Orthorhombic MgSn2ZnO4 from first principles

The starting structure is that of SnO (P4/nmm), with 1/4 of the Sn replaced by Mg and 1/4 of the Sn replaced by Zn in one ordered arrangement.

We optimised the atoms and lattice with plane-wave rev-vdW-DF2 in VASP, keeping the symmetry. We then ran the hybrid HSE06 (VASP) and HLE16 (VASP) on the result.

Computing times, on virtual CPUs of a shared AMD EPYC server
Method | k-points | One run
rev-vdW-DF2 (VASP) | 7×7×8 | 3.4 min on 2 CPUs
HLE16 (VASP) | 7×7×8 | 3.6 min on 1 CPU
r2SCAN+rVV10 (VASP) | 7×7×8 | 8.1 min on 4 CPUs
HSE06 (VASP) | 4×4×5 | 21 min on 16 CPUs
One run is the wall time to compute the 8-atom cell from scratch, at fixed geometry with those k-points, plus any analysis of its bands, orbitals and charges, which differs between methods.

A machine-learned potential finds that this structure, once disturbed, distorts and gains at least 141 meV per atom. HLE16 is the GGA HCTH with its exchange raised by a quarter and its correlation halved, for band gaps.

data_MgSn2ZnO4
_symmetry_space_group_name_H-M 'Pmm2'
_symmetry_Int_Tables_number 25
_cell_length_a 5.519
_cell_length_b 5.536
_cell_length_c 4.777
_cell_angle_alpha 90
_cell_angle_beta 90
_cell_angle_gamma 90
loop_
_atom_site_label
_atom_site_fract_x
_atom_site_fract_y
_atom_site_fract_z
O1 0.2489 0.2517 0.0013
Mg1 0 0 0.0857
Zn1 0.5 0 0.9124
Sn1 0.5 0.5 0.2314
Sn2 0 0.5 0.7654

Mg has 4 O at 2.00 Å; Zn has 4 O at 2.01 Å; Sn has 4 O at 2.24 to 2.25 Å.

Property | Method and value
Band gap (eV) | rev-vdW-DF2 gives 0.00, HSE06 gives 0.54, HLE16 gives 1.52
Formation energy (eV/atom) | rev-vdW-DF2 gives −1.593
Volume per atom (Å³) | rev-vdW-DF2 gives 18.24
Harmonic-mean electron mass (m_e) | HLE16 gives 0.549
Harmonic-mean hole mass (m_e) | HLE16 gives 0.96

It has no band gap in rev-vdW-DF2.